Relaxed structures: BaSnNb2O6

Biaxial strain was applied to BaSnNb2O6 in the (001) plane. Positive strain is tensile. The atoms and the rest of the lattice relaxed, so that the only stress is the imposed one.

BaSnNb2O6 (P4/mmm), -1% biaxial strain in the (001) plane, relaxed in PBEsol (VASP):
{"group": "P4/mmm", "cell": {"a": 4.014, "c": 8.141}, "sites": [["Ba", "1d", 0.5, 0.5, 0.5], ["Nb", "2g", 0, 0, 0.2475], ["O", "1a", 0, 0, 0], ["O", "1b", 0, 0, 0.5], ["O", "4i", 0, 0.5, 0.2469], ["Sn", "1c", 0.5, 0.5, 0]]}

BaSnNb2O6 (P4/mmm), -2% biaxial strain in the (001) plane, relaxed in PBEsol (VASP):
{"group": "P4/mmm", "cell": {"a": 3.973, "c": 8.194}, "sites": [["Ba", "1d", 0.5, 0.5, 0.5], ["Nb", "2g", 0, 0, 0.2478], ["O", "1a", 0, 0, 0], ["O", "1b", 0, 0, 0.5], ["O", "4i", 0, 0.5, 0.2472], ["Sn", "1c", 0.5, 0.5, 0]]}

BaSnNb2O6 (P4/mmm), -3% biaxial strain in the (001) plane, relaxed in PBEsol (VASP):
{"group": "P4/mmm", "cell": {"a": 3.933, "c": 8.253}, "sites": [["Ba", "1d", 0.5, 0.5, 0.5], ["Nb", "2g", 0, 0, 0.2482], ["O", "1a", 0, 0, 0], ["O", "1b", 0, 0, 0.5], ["O", "4i", 0, 0.5, 0.2476], ["Sn", "1c", 0.5, 0.5, 0]]}

BaSnNb2O6 (P4/mmm), -3% biaxial strain in the (001) plane, other dimensions held, relaxed in PBEsol (VASP):
{"group": "P4/mmm", "cell": {"a": 3.933, "c": 8.092}, "sites": [["Ba", "1d", 0.5, 0.5, 0.5], ["Nb", "2g", 0, 0, 0.2479], ["O", "1a", 0, 0, 0], ["O", "1b", 0, 0, 0.5], ["O", "4i", 0, 0.5, 0.2469], ["Sn", "1c", 0.5, 0.5, 0]]}
